Relaxed structures: Sr2FeMoO6

In Sr2FeMoO6, every Sr atom was replaced by Ca, Ba or Pb. Each began in the structure of Sr2FeMoO6, and the atoms and the lattice relaxed within its symmetry.

Sr2FeMoO6 (P4/mmm), spin-polarized, unstable to distortion according to a learned potential, relaxed in PBEsol (GPAW):
{"group": "P4/mmm", "cell": {"a": 5.558, "c": 3.902}, "sites": [["Fe", "1a", 0, 0, 0], ["Mo", "1c", 0.5, 0.5, 0], ["O", "1b", 0, 0, 0.5], ["O", "1d", 0.5, 0.5, 0.5], ["O", "4j", 0.2561, 0.2561, 0], ["Sr", "2e", 0, 0.5, 0.5]]}

Ca2FeMoO6 (P4/mmm), spin-polarized, unstable to distortion according to a learned potential, relaxed in r2SCAN (VASP) (doubtful):
{"group": "P4/mmm", "cell": {"a": 5.513, "c": 3.896}, "sites": [["Ca", "2e", 0, 0.5, 0.5], ["Fe", "1a", 0, 0, 0], ["Mo", "1c", 0.5, 0.5, 0], ["O", "1b", 0, 0, 0.5], ["O", "1d", 0.5, 0.5, 0.5], ["O", "4j", 0.2549, 0.2549, 0]]}

Ca2FeMoO6 (P4/mmm), spin-polarized, unstable to distortion according to a learned potential, relaxed in PBEsol (GPAW) (doubtful):
{"group": "P4/mmm", "cell": {"a": 5.461, "c": 3.854}, "sites": [["Ca", "2e", 0, 0.5, 0.5], ["Fe", "1a", 0, 0, 0], ["Mo", "1c", 0.5, 0.5, 0], ["O", "1b", 0, 0, 0.5], ["O", "1d", 0.5, 0.5, 0.5], ["O", "4j", 0.2533, 0.2533, 0]]}

Ba2FeMoO6 (P4/mmm), spin-polarized, unstable to distortion according to a learned potential, relaxed in r2SCAN (VASP) (doubtful):
{"group": "P4/mmm", "cell": {"a": 5.744, "c": 4.004}, "sites": [["Ba", "2e", 0, 0.5, 0.5], ["Fe", "1a", 0, 0, 0], ["Mo", "1c", 0.5, 0.5, 0], ["O", "1b", 0, 0, 0.5], ["O", "1d", 0.5, 0.5, 0.5], ["O", "4j", 0.2613, 0.2613, 0]]}

Ba2FeMoO6 (P4/mmm), spin-polarized, unstable to distortion according to a learned potential, relaxed in PBEsol (GPAW):
{"group": "P4/mmm", "cell": {"a": 5.705, "c": 3.967}, "sites": [["Ba", "2e", 0, 0.5, 0.5], ["Fe", "1a", 0, 0, 0], ["Mo", "1c", 0.5, 0.5, 0], ["O", "1b", 0, 0, 0.5], ["O", "1d", 0.5, 0.5, 0.5], ["O", "4j", 0.2606, 0.2606, 0]]}

Pb2FeMoO6 (P4/mmm), spin-polarized, unstable to distortion according to a learned potential, relaxed in PBEsol (GPAW):
{"group": "P4/mmm", "cell": {"a": 5.596, "c": 3.923}, "sites": [["Fe", "1a", 0, 0, 0], ["Mo", "1c", 0.5, 0.5, 0], ["O", "1b", 0, 0, 0.5], ["O", "1d", 0.5, 0.5, 0.5], ["O", "4j", 0.2568, 0.2568, 0], ["Pb", "2e", 0, 0.5, 0.5]]}

Ca2FeMoO6 (P4/mmm), held on the lattice of Sr2FeMoO6, spin-polarized, relaxed in r2SCAN (VASP) (doubtful):
{"group": "P4/mmm", "cell": {"a": 5.602, "c": 3.946}, "sites": [["Ca", "2e", 0, 0.5, 0.5], ["Fe", "1a", 0, 0, 0], ["Mo", "1c", 0.5, 0.5, 0], ["O", "1b", 0, 0, 0.5], ["O", "1d", 0.5, 0.5, 0.5], ["O", "4j", 0.2569, 0.2569, 0]]}

Ca2FeMoO6 (P4/mmm), held on the lattice of Sr2FeMoO6, spin-polarized, relaxed in PBEsol (GPAW):
{"group": "P4/mmm", "cell": {"a": 5.558, "c": 3.902}, "sites": [["Ca", "2e", 0, 0.5, 0.5], ["Fe", "1a", 0, 0, 0], ["Mo", "1c", 0.5, 0.5, 0], ["O", "1b", 0, 0, 0.5], ["O", "1d", 0.5, 0.5, 0.5], ["O", "4j", 0.2558, 0.2558, 0]]}
